Triclinic Pb3HgTe4 from first principles

This crystal was derived from Pb3HgTe4 (C2/m; itself made from PbTe by substitution) by rearranging the Hg and Pb atoms into a pattern of space group P-1.

VASP relaxed the cell in PBEsol, with PBE PAW potentials (Te, Hg, Pb_d), a 450 eV cutoff, Gaussian smearing of 0.02 eV. That geometry also served for MGGAC (VASP). A copy was also relaxed with the machine-learned potential PET-OMat-S and r2SCAN (VASP).

Computing times, on virtual CPUs of a shared Intel Xeon server
Method | k-points | One run
PBEsol (VASP) | 3×3×3 | 6.4 min on 2 CPUs
r2SCAN (VASP) | 3×3×3 | 3.4 min on 8 CPUs
MGGAC (VASP) | 3×3×3 | 5.3 min on 4 CPUs
ωB97X (VASP) | 2×2×2 | 10 min on 16 CPUs
HSE06 (VASP) | 2×2×2 | 7.1 min on 16 CPUs
PET-OMat-S | n/a | under 1 s on 1 CPU
One run is the wall time to compute the 16-atom cell from scratch, at fixed geometry with those k-points, plus any analysis of its bands, orbitals and charges, which differs between methods.

Spin-orbit coupling is left out of the properties listed below, though the crystal holds Hg, Pb and Te. MGGAC is a meta-GGA whose exchange comes from a model hole and depends on the kinetic energy density alone.

data_Pb3HgTe4
_symmetry_space_group_name_H-M 'P-1'
_symmetry_Int_Tables_number 2
_cell_length_a 4.483
_cell_length_b 7.689
_cell_length_c 7.812
_cell_angle_alpha 97.47
_cell_angle_beta 91.83
_cell_angle_gamma 106.01
loop_
_atom_site_label
_atom_site_fract_x
_atom_site_fract_y
_atom_site_fract_z
Te1 0.3573 0.7729 0.1155
Te2 0.1219 0.2576 0.3748
Hg1 0 0 0
Pb1 0.5 0 0.5
Pb2 0.2486 0.4888 0.7498

Hg has 6 Te at 2.88 to 3.25 Å.

Band gap (eV): PBEsol gives 0.00, r2SCAN gives 0.25, MGGAC gives 0.12
Formation energy (eV/atom): PBEsol gives −0.265, PET-OMat-S gives −0.305, r2SCAN gives −0.381
Volume per atom (Å³): PBEsol gives 32.00, PET-OMat-S gives 35.31, r2SCAN gives 34.92
Bulk modulus (GPa): PET-OMat-S gives 24

It has no band gap in PBEsol.

At 0 K, PET-OMat-S finds a vibration that is very soft or unstable. In PBEsol another ordering, of space group P1, lies 2 meV/atom lower.